Ge4Sn3Se5Te2 (R3m)

Ge4Sn3Se5Te2 was derived from Pb4Sn3Se5Te2 (R3m; itself made from PbSe by substitution) by replacing Pb by Ge.

Method
VASP relaxed the cell in PBEsol, with PBE PAW potentials (Ge_d, Se, Sn_d, Te), a 500 eV cutoff, Gaussian smearing of 0.02 eV. That geometry also served for r2SCAN (VASP). A copy was also relaxed with the machine-learned potential SevenNet-l3i5.

Computing times, on virtual CPUs of a shared Intel Xeon server
Method | k-points | One run
PBEsol (VASP) | 8×8×8 | 2.6 min on 16 CPUs
r2SCAN (VASP) | 8×8×8 | 7.3 min on 16 CPUs
HSE06 (VASP) | 4×4×4 | 74 min on 16 CPUs
SevenNet-l3i5 | n/a | under 1 s on 1 CPU
One run is the wall time to compute the 14-atom cell from scratch, at fixed geometry with those k-points, plus any analysis of its bands, orbitals and charges, which differs between methods. Semilocal runs correct the energies, forces and stresses of HSE06 (VASP) for a coarse k-mesh, and a single run's time leaves them out.

Spin-orbit coupling is left out of the properties listed below, though the crystal holds Te.

Properties
Property | Method and value
Band gap (eV) | r2SCAN gives 0.20
Formation energy (eV/atom) | PBEsol gives −0.268, SevenNet-l3i5 gives −0.266
Volume per atom (Å³) | PBEsol gives 24.86, SevenNet-l3i5 gives 26.85

Stability
At 0 K, SevenNet-l3i5 finds it unstable against strain.

Structure
The crystal is trigonal (R3m). Its primitive cell in POSCAR format:
Ge4Sn3Se5Te2
1.0
-4.1093 0 0
2.0547 -3.5588 0
2.0547 1.1863 23.7954
Se Sn Te Ge
5 3 2 4
Direct
0.2804 0.6402 0.9206
0.8607 0.9304 0.7911
0.4277 0.2139 0.6416
0.0084 0.5042 0.5127
0.1311 0.0655 0.1966
0.1487 0.5743 0.723
0.2967 0.1484 0.4451
0.8514 0.4257 0.2771
0.5703 0.7852 0.3555
0.7064 0.3532 0.0595
0.9945 0.9972 0.9917
0.5752 0.2876 0.8628
0.7226 0.8613 0.5839
0.4259 0.7129 0.1388